Relaxed structures: CsF

In CsF, a fraction x of the Cs atoms was replaced by K. Every composition used one cell of 8 atoms with 4 of these sites, and the atoms and the lattice relaxed.

CsF (Fm-3m), relaxed in PBE+D3(BJ) (CP2K):
{"group": "Fm-3m", "cell": {"a": 6.088}, "sites": [["Cs", "4a", 0, 0, 0], ["F", "4b", 0, 0, 0.5]]}

Cs3KF4 (Pm-3m), relaxed in PBE (Quantum ESPRESSO):
{"group": "Pm-3m", "cell": {"a": 5.978}, "sites": [["Cs", "3c", 0, 0.5, 0.5], ["F", "1b", 0.5, 0.5, 0.5], ["F", "3d", 0, 0, 0.5], ["K", "1a", 0, 0, 0]]}

Cs3KF4 (Pm-3m), relaxed in PBE+D3(BJ) (CP2K):
{"group": "Pm-3m", "cell": {"a": 5.957}, "sites": [["Cs", "3c", 0, 0.5, 0.5], ["F", "1b", 0.5, 0.5, 0.5], ["F", "3d", 0, 0, 0.5], ["K", "1a", 0, 0, 0]]}

CsKF2 (P4/mmm), relaxed in PBEsol (VASP):
{"group": "P4/mmm", "cell": {"a": 4.041, "c": 5.694}, "sites": [["Cs", "1d", 0.5, 0.5, 0.5], ["F", "1b", 0, 0, 0.5], ["F", "1c", 0.5, 0.5, 0], ["K", "1a", 0, 0, 0]]}

CsKF2 (P4/mmm), relaxed in PBE (Quantum ESPRESSO):
{"group": "P4/mmm", "cell": {"a": 4.125, "c": 5.807}, "sites": [["Cs", "1d", 0.5, 0.5, 0.5], ["F", "1b", 0, 0, 0.5], ["F", "1c", 0.5, 0.5, 0], ["K", "1a", 0, 0, 0]]}

CsKF2 (P4/mmm), relaxed in PBE+D3(BJ) (CP2K):
{"group": "P4/mmm", "cell": {"a": 4.107, "c": 5.787}, "sites": [["Cs", "1d", 0.5, 0.5, 0.5], ["F", "1b", 0, 0, 0.5], ["F", "1c", 0.5, 0.5, 0], ["K", "1a", 0, 0, 0]]}

CsK3F4 (Pm-3m), relaxed in PBE (Quantum ESPRESSO):
{"group": "Pm-3m", "cell": {"a": 5.641}, "sites": [["Cs", "1b", 0.5, 0.5, 0.5], ["F", "1a", 0, 0, 0], ["F", "3c", 0, 0.5, 0.5], ["K", "3d", 0, 0, 0.5]]}

CsK3F4 (Pm-3m), relaxed in PBE+D3(BJ) (CP2K):
{"group": "Pm-3m", "cell": {"a": 5.607}, "sites": [["Cs", "1b", 0.5, 0.5, 0.5], ["F", "1a", 0, 0, 0], ["F", "3c", 0, 0.5, 0.5], ["K", "3d", 0, 0, 0.5]]}

KF (Fm-3m), relaxed in PBE (Quantum ESPRESSO):
{"group": "Fm-3m", "cell": {"a": 5.405}, "sites": [["F", "4b", 0, 0, 0.5], ["K", "4a", 0, 0, 0]]}
